Relaxed structures: NaLaHfZrO6

In NaLaHfZrO6, every Na atom was replaced by Li or K. Each began in the structure of NaLaHfZrO6, and the atoms and the lattice relaxed within its symmetry.

NaLaHfZrO6 (I-4), unstable to distortion according to a learned potential, relaxed in r2SCAN (VASP):
{"group": "I-4", "cell": {"a": 5.678, "c": 8.292}, "sites": [["Hf", "2d", 0, 0.5, 0.75], ["La", "2b", 0, 0, 0.5], ["Na", "2a", 0, 0, 0], ["O", "4f", 0, 0.5, 0.5013], ["O", "8g", 0.1823, 0.1854, 0.7359], ["Zr", "2c", 0, 0.5, 0.25]]}

KLaHfZrO6 (I-4), unstable to distortion according to a learned potential, relaxed in PBE (VASP):
{"group": "I-4", "cell": {"a": 5.762, "c": 8.413}, "sites": [["Hf", "2d", 0, 0.5, 0.75], ["K", "2a", 0, 0, 0], ["La", "2b", 0, 0, 0.5], ["O", "4f", 0, 0.5, 0.501], ["O", "8g", 0.1901, 0.1927, 0.7258], ["Zr", "2c", 0, 0.5, 0.25]]}
